Computed properties of Mn8B3C (P422)

This crystal was modelled from Mn2B (I4/mcm) by replacing 25% of the B by C in an ordered pattern.

r2SCAN: meta-GGA DFT (our DFT code), gave the structure
HSE06: hybrid DFT (our DFT code), relaxed for itself
PBEsol: plane-wave DFT (our DFT code), relaxed for itself

Computing times, on virtual CPUs of a shared AMD EPYC server
Method | k-points | One run
r2SCAN (our DFT code) | 8×6×6 | 58 s on 1 CPU
PBEsol (our DFT code) | 8×6×6 | 55 s on 1 CPU
LAK (VASP) | 8×6×6 | not given
HSE06 (our DFT code) | 8×6×6 | 77 s on 6 CPUs
One run is the wall time to compute the 12-atom cell from scratch, at fixed geometry with those k-points, plus any analysis of its bands, orbitals and charges, which differs between methods.

The properties listed below are for a state with no moment on Mn. The formation energy's elemental references include diamond-cubic C and antiferromagnetic fcc Mn. HSE06 tends to make a metal's bands too wide and its moments too large, so a GGA is often nearer to measurement. The density of states is a broadened average over interpolated bands, and can be 20% or more from the value at the Fermi level itself.

The crystal is tetragonal (P422). Its primitive cell in POSCAR format:
Mn8B3C
1.0
0 0 -4.0831
0 4.9886 0
4.9886 0 0
C B Mn
1 3 8
Direct
0.75 0 0
0.25 0.5 0.5
0.25 0 0
0.75 0.5 0.5
0.9978 0.6615 0.1578
0.5022 0.1578 0.6615
0.5022 0.8422 0.3385
0.9978 0.3385 0.8422
0.9978 0.1578 0.3385
0.5022 0.6615 0.8422
0.5022 0.3385 0.1578
0.9978 0.8422 0.6615

Formation energy (eV/atom): r2SCAN gives −0.001, PBEsol gives −0.364
Volume per atom (Å³): r2SCAN gives 8.47, HSE06 gives 8.25, PBEsol gives 8.40
Bulk modulus (GPa): PBEsol gives 355
Density of states within 0.4 eV of E_F (states/eV per atom): r2SCAN gives 1.01, HSE06 gives 0.58, PBEsol gives 1.04
Shear modulus (GPa): PBEsol gives 168
Debye temperature from elasticity (K): PBEsol gives 750

It has no band gap in r2SCAN, and the states at the Fermi level are mainly Mn d. It has none in HSE06 either. The machine-learned potential PET-OMat-S disagrees on the shear modulus, giving 111 GPa.

At 0 K, r2SCAN finds it unstable, with imaginary vibration at the zone centre (down to 174i cm⁻¹).